Relaxed structures: SnSi3Ge4

Biaxial strain was applied to SnSi3Ge4 in the (0001) plane. Positive strain is tensile. Indices refer to the conventional cell of the ordered crystal (P3m1). The atoms and the rest of the lattice relaxed, so that the only stress is the imposed one.

SnSi3Ge4 (P3m1), +1.2% biaxial strain in the (0001) plane, relaxed in PBE (GPAW):
{"group": "P3m1", "cell": {"a": 4.105, "c": 26.711}, "sites": [["Ge", "1a", 0, 0, 0.0152], ["Ge", "1a", 0, 0, 0.5152], ["Ge", "1a", 0, 0, 0.7752], ["Ge", "1c", "2/3", "1/3", 0.1355], ["Ge", "1c", "2/3", "1/3", 0.2297], ["Ge", "1c", "2/3", "1/3", 0.3958], ["Ge", "1c", "2/3", "1/3", 0.6354], ["Ge", "1c", "2/3", "1/3", 0.8947], ["Si", "1a", 0, 0, 0.1071], ["Si", "1a", 0, 0, 0.258], ["Si", "1a", 0, 0, 0.6071], ["Si", "1a", 0, 0, 0.8661], ["Si", "1c", "2/3", "1/3", 0.4866], ["Si", "1c", "2/3", "1/3", 0.9865], ["Sn", "1a", 0, 0, 0.3563], ["Sn", "1c", "2/3", "1/3", 0.7357]]}

SnSi3Ge4 (P3m1), +2.4% biaxial strain in the (0001) plane, relaxed in PBE (GPAW):
{"group": "P3m1", "cell": {"a": 4.154, "c": 26.63}, "sites": [["Ge", "1a", 0, 0, 0.015], ["Ge", "1a", 0, 0, 0.515], ["Ge", "1a", 0, 0, 0.7747], ["Ge", "1c", "2/3", "1/3", 0.1354], ["Ge", "1c", "2/3", "1/3", 0.2301], ["Ge", "1c", "2/3", "1/3", 0.3954], ["Ge", "1c", "2/3", "1/3", 0.6352], ["Ge", "1c", "2/3", "1/3", 0.8944], ["Si", "1a", 0, 0, 0.1073], ["Si", "1a", 0, 0, 0.258], ["Si", "1a", 0, 0, 0.6073], ["Si", "1a", 0, 0, 0.8661], ["Si", "1c", "2/3", "1/3", 0.4867], ["Si", "1c", "2/3", "1/3", 0.9866], ["Sn", "1a", 0, 0, 0.3567], ["Sn", "1c", "2/3", "1/3", 0.7361]]}

SnSi3Ge4 (P3m1), +3.6% biaxial strain in the (0001) plane, relaxed in PBE (GPAW):
{"group": "P3m1", "cell": {"a": 4.203, "c": 26.577}, "sites": [["Ge", "1a", 0, 0, 0.0148], ["Ge", "1a", 0, 0, 0.5148], ["Ge", "1a", 0, 0, 0.7744], ["Ge", "1c", "2/3", "1/3", 0.1352], ["Ge", "1c", "2/3", "1/3", 0.2302], ["Ge", "1c", "2/3", "1/3", 0.3952], ["Ge", "1c", "2/3", "1/3", 0.6351], ["Ge", "1c", "2/3", "1/3", 0.8942], ["Si", "1a", 0, 0, 0.1075], ["Si", "1a", 0, 0, 0.2578], ["Si", "1a", 0, 0, 0.6075], ["Si", "1a", 0, 0, 0.8662], ["Si", "1c", "2/3", "1/3", 0.4869], ["Si", "1c", "2/3", "1/3", 0.9868], ["Sn", "1a", 0, 0, 0.3569], ["Sn", "1c", "2/3", "1/3", 0.7364]]}

SnSi3Ge4 (P3m1), +3.6% biaxial strain in the (0001) plane, other dimensions held, relaxed in PBE (GPAW):
{"group": "P3m1", "cell": {"a": 4.203, "c": 26.803}, "sites": [["Ge", "1a", 0, 0, 0.0149], ["Ge", "1a", 0, 0, 0.5149], ["Ge", "1a", 0, 0, 0.7747], ["Ge", "1c", "2/3", "1/3", 0.1352], ["Ge", "1c", "2/3", "1/3", 0.23], ["Ge", "1c", "2/3", "1/3", 0.3953], ["Ge", "1c", "2/3", "1/3", 0.6352], ["Ge", "1c", "2/3", "1/3", 0.8944], ["Si", "1a", 0, 0, 0.1073], ["Si", "1a", 0, 0, 0.2579], ["Si", "1a", 0, 0, 0.6073], ["Si", "1a", 0, 0, 0.8661], ["Si", "1c", "2/3", "1/3", 0.4867], ["Si", "1c", "2/3", "1/3", 0.9867], ["Sn", "1a", 0, 0, 0.3568], ["Sn", "1c", "2/3", "1/3", 0.7363]]}
